Relaxed structures: KNa2VSe4

In KNa2VSe4, a fraction x of the Na atoms was replaced by Li. Every composition used one cell of 8 atoms with 2 of these sites, and the atoms and the lattice relaxed.

KNa2VSe4 (I-42m), relaxed in r2SCAN (our DFT code):
{"group": "I-42m", "cell": {"a": 7.46, "c": 8.455}, "sites": [["K", "2a", 0, 0, 0], ["Na", "4d", 0, 0.5, 0.25], ["Se", "8i", 0.1793, 0.1793, 0.3489], ["V", "2b", 0, 0, 0.5]]}

KNa2VSe4 (I-42m), relaxed in WC (GPAW):
{"group": "I-42m", "cell": {"a": 7.463, "c": 8.243}, "sites": [["K", "2a", 0, 0, 0], ["Na", "4d", 0, 0.5, 0.25], ["Se", "8i", 0.1792, 0.1792, 0.3456], ["V", "2b", 0, 0, 0.5]]}

KNa2VSe4 (I-42m), relaxed in r2SCAN+D3(BJ) (our DFT code):
{"group": "I-42m", "cell": {"a": 7.407, "c": 8.285}, "sites": [["K", "2a", 0, 0, 0], ["Na", "4d", 0, 0.5, 0.25], ["Se", "8i", 0.1809, 0.1809, 0.3472], ["V", "2b", 0, 0, 0.5]]}

KNa2VSe4 (I-42m), relaxed in r2SCAN-L (VASP):
{"group": "I-42m", "cell": {"a": 7.434, "c": 8.444}, "sites": [["K", "2a", 0, 0, 0], ["Na", "4d", 0, 0.5, 0.25], ["Se", "8i", 0.1807, 0.1807, 0.3486], ["V", "2b", 0, 0, 0.5]]}

KNaLiVSe4 (I-4), relaxed in PBEsol (our DFT code):
{"group": "I-4", "cell": {"a": 7.133, "c": 8.363}, "sites": [["K", "2a", 0, 0, 0], ["Li", "2c", 0, 0.5, 0.25], ["Na", "2d", 0, 0.5, 0.75], ["Se", "8g", 0.1685, 0.2029, 0.3468], ["V", "2b", 0, 0, 0.5]]}

KNaLiVSe4 (I-4), relaxed in WC (GPAW):
{"group": "I-4", "cell": {"a": 7.158, "c": 8.332}, "sites": [["K", "2a", 0, 0, 0], ["Li", "2c", 0, 0.5, 0.25], ["Na", "2d", 0, 0.5, 0.75], ["Se", "8g", 0.169, 0.2021, 0.3463], ["V", "2b", 0, 0, 0.5]]}

KNaLiVSe4 (I-4), relaxed in r2SCAN+D3(BJ) (our DFT code):
{"group": "I-4", "cell": {"a": 7.116, "c": 8.383}, "sites": [["K", "2a", 0, 0, 0], ["Li", "2c", 0, 0.5, 0.25], ["Na", "2d", 0, 0.5, 0.75], ["Se", "8g", 0.1707, 0.2031, 0.348], ["V", "2b", 0, 0, 0.5]]}

KNaLiVSe4 (I-4), relaxed in r2SCAN-L (VASP):
{"group": "I-4", "cell": {"a": 7.146, "c": 8.471}, "sites": [["K", "2a", 0, 0, 0], ["Li", "2c", 0, 0.5, 0.25], ["Na", "2d", 0, 0.5, 0.75], ["Se", "8g", 0.1703, 0.2031, 0.3484], ["V", "2b", 0, 0, 0.5]]}

KNaLiVSe4 (I-4), relaxed in HSE06 (VASP):
{"group": "I-4", "cell": {"a": 7.149, "c": 8.684}, "sites": [["K", "2a", 0, 0, 0], ["Li", "2c", 0, 0.5, 0.25], ["Na", "2d", 0, 0.5, 0.75], ["Se", "8g", 0.1665, 0.2016, 0.3522], ["V", "2b", 0, 0, 0.5]]}

KLi2VSe4 (I-42m), relaxed in PBEsol (our DFT code):
{"group": "I-42m", "cell": {"a": 6.866, "c": 8.455}, "sites": [["K", "2a", 0, 0, 0], ["Li", "4d", 0, 0.5, 0.25], ["Se", "8i", 0.1911, 0.1911, 0.3441], ["V", "2b", 0, 0, 0.5]]}

KLi2VSe4 (I-42m), relaxed in WC (GPAW):
{"group": "I-42m", "cell": {"a": 6.895, "c": 8.419}, "sites": [["K", "2a", 0, 0, 0], ["Li", "4d", 0, 0.5, 0.25], ["Se", "8i", 0.1909, 0.1909, 0.3439], ["V", "2b", 0, 0, 0.5]]}

KLi2VSe4 (I-42m), relaxed in HSE06 (VASP):
{"group": "I-42m", "cell": {"a": 6.887, "c": 8.763}, "sites": [["K", "2a", 0, 0, 0], ["Li", "4d", 0, 0.5, 0.25], ["Se", "8i", 0.1893, 0.1893, 0.3496], ["V", "2b", 0, 0, 0.5]]}
